Hexagonal Sc3NiGa3Ge2 from first principles

The starting structure is a calculated one from the Alexandria database (agm002238599).

Structure relaxed by r2SCAN in our DFT code. Relaxed separately: the hybrid HSE06 (our DFT code).

Computing times, on virtual CPUs of a shared AMD EPYC server
Method | k-points | One run
r2SCAN (our DFT code) | 5×5×8 | 49 s on 1 CPU
LAK (VASP) | 5×5×8 | not given
HSE06 (our DFT code) | 5×5×8 | 62 s on 6 CPUs
HSE12s+SOC (our DFT code) | 5×5×8 | 5.1 min on 16 CPUs
PBEsol+DMFT (w2dynamics) | 8×6×6 | not given
One run is the wall time to compute the 9-atom cell from scratch, at fixed geometry with those k-points, plus any analysis of its bands, orbitals and charges, which differs between methods. DMFT's k-points and times are for primitive cells, which can have fewer atoms, and one run covers its bands and all the iterations of its loop.

The properties listed below are for a state with no moment on Ni. The resistivity is only the part that phonons cause in a perfect, ordered crystal, by the Boltzmann equation with harmonic phonons and no thermal expansion. In tests, half of 74 compounds measured 1.1 to 2 times r2SCAN's value, or 1.2 to 2.1 times PBEsol's, in part from their defects. A quarter measured more, carbides often several times as much, and a few about a third less than was computed. The mean over directions is the inverse of the mean conductivity, and is near a polycrystal's value. HSE06 tends to make a metal's bands too wide and its moments too large, so a GGA is often nearer to measurement.

The crystal is hexagonal (P-62m). Its primitive cell in JSON:
{"lattice_angstrom": [[6.6542, 0.0, 0.0], [-3.3271, 5.7627, 0.0], [0.0, 0.0, 3.9369]], "species": ["Sc", "Sc", "Sc", "Ni", "Ga", "Ga", "Ga", "Ge", "Ge"], "fractional": [[0.0, 0.5983, 0.0], [0.5983, 0.0, 0.0], [0.4017, 0.4017, 0.0], [0.0, 0.0, 0.0], [0.0, 0.2343, 0.5], [0.2343, 0.0, 0.5], [0.7657, 0.7657, 0.5], [0.6667, 0.3333, 0.5], [0.3333, 0.6667, 0.5]]}

Property | Method and value
Formation energy (eV/atom) | r2SCAN gives −0.735, HSE06 gives −0.747
Volume per atom (Å³) | r2SCAN gives 16.77, HSE06 gives 16.81
Resistivity from phonons at 300 K (mean over directions), in μΩ cm | r2SCAN gives 42.6

It has no band gap in r2SCAN. It has none in HSE06 or HSE12s+SOC either. Dynamical mean-field theory (PBEsol+DMFT in w2dynamics; U = 8.5 eV and J = 0.93 eV on Ni d) describes the paramagnet at 600 K. Such results depend on U and J. The paramagnet is a Fermi liquid. It has a mass enhancement of 1.1 and no large unscreened d moment.

At 0 K, r2SCAN finds no imaginary vibration in a supercell of 108 atoms.